Crystal record: Y2NiIn (P4/mmm)

This crystal was built from Y2NiZn (P4/mmm) by replacing Zn by In.

How was it computed?
Structure relaxed by PBEsol in our DFT code. Relaxed separately: the machine-learned potential MACE-MPA-0.

Computing times, on virtual CPUs of a shared AMD EPYC server
Method | k-points | One run
PBEsol (our DFT code) | 11×11×5 | 20 s on 1 CPU
r2SCAN (our DFT code) | 11×11×5 | 32 s on 1 CPU
rMS-RPBEl (VASP) | 11×11×5 | not given
HSE06 (our DFT code) | 9×9×4 | 59 s on 2 CPUs
HISS (our DFT code) | 9×9×4 | 49 s on 2 CPUs
MACE-MPA-0 | n/a | under 1 s on 1 CPU
PBEsol+DMFT (w2dynamics) | 14×14×6 | not given
One run is the wall time to compute the 4-atom cell from scratch, at fixed geometry with those k-points, plus any analysis of its bands, orbitals and charges, which differs between methods. DMFT's k-points and times are for primitive cells, which can have fewer atoms, and one run covers its bands and all the iterations of its loop.

The properties listed below are for a state with no moment on Ni. The plasma energy is the unscreened one, from the bands' slopes on the Fermi surface, which was sampled on a fine grid of its own, and not on the k-mesh. It is not the plasmon's energy, which is shifted by transitions between bands. Among metals that have been measured, Drude fits to optical data mostly come within 10% of such values for simple and noble metals. They are up to about 40% lower for transition metals and their compounds, and lower still for strongly correlated ones. The mean over directions is a root mean square. The resistivity is only the part that phonons cause in a perfect, ordered crystal, by the Boltzmann equation with harmonic phonons and no thermal expansion. In tests, half of 74 compounds measured 1.1 to 2 times r2SCAN's value, or 1.2 to 2.1 times PBEsol's, in part from their defects. A quarter measured more, carbides often several times as much, and a few about a third less than was computed. The mean over directions is the inverse of the mean conductivity, and is near a polycrystal's value.

Where are the atoms?
The crystal is tetragonal, P4/mmm (No. 123), with a = 3.385 Å, c = 7.700 Å. Its sites are Ni 1c (1/2, 1/2, 0); In 1d (1/2, 1/2, 1/2); Y 2g (0, 0, 0.211).

What does the calculation predict?
Property | PBEsol | MACE-MPA-0
Formation energy (eV/atom) | −0.457 | −0.437
Volume per atom (Å³) | 22.06 | 23.07
Resistivity from phonons at 300 K (mean over directions), in μΩ cm | 26.9 | n/a
Drude plasma energy (mean over directions), in eV | 4.65 | n/a

It has no band gap in PBEsol. It has none in HSE06 or HISS either. With denser meshes of phonons and over the Fermi surface, PBEsol gives a resistivity from phonons at 300 K (mean over directions) of 29.3 μΩ cm. Dynamical mean-field theory (PBEsol+DMFT in w2dynamics; U = 8.5 eV and J = 0.93 eV on Ni d) describes the paramagnet at 600 K. Such results depend on U and J. The paramagnet is a Fermi liquid. It has a mass enhancement of 1.1 and no large unscreened d moment.

What is known of its stability?
At 0 K, PBEsol finds no imaginary vibration in a supercell of 128 atoms, though MACE-MPA-0 finds a vibration that is very soft or unstable.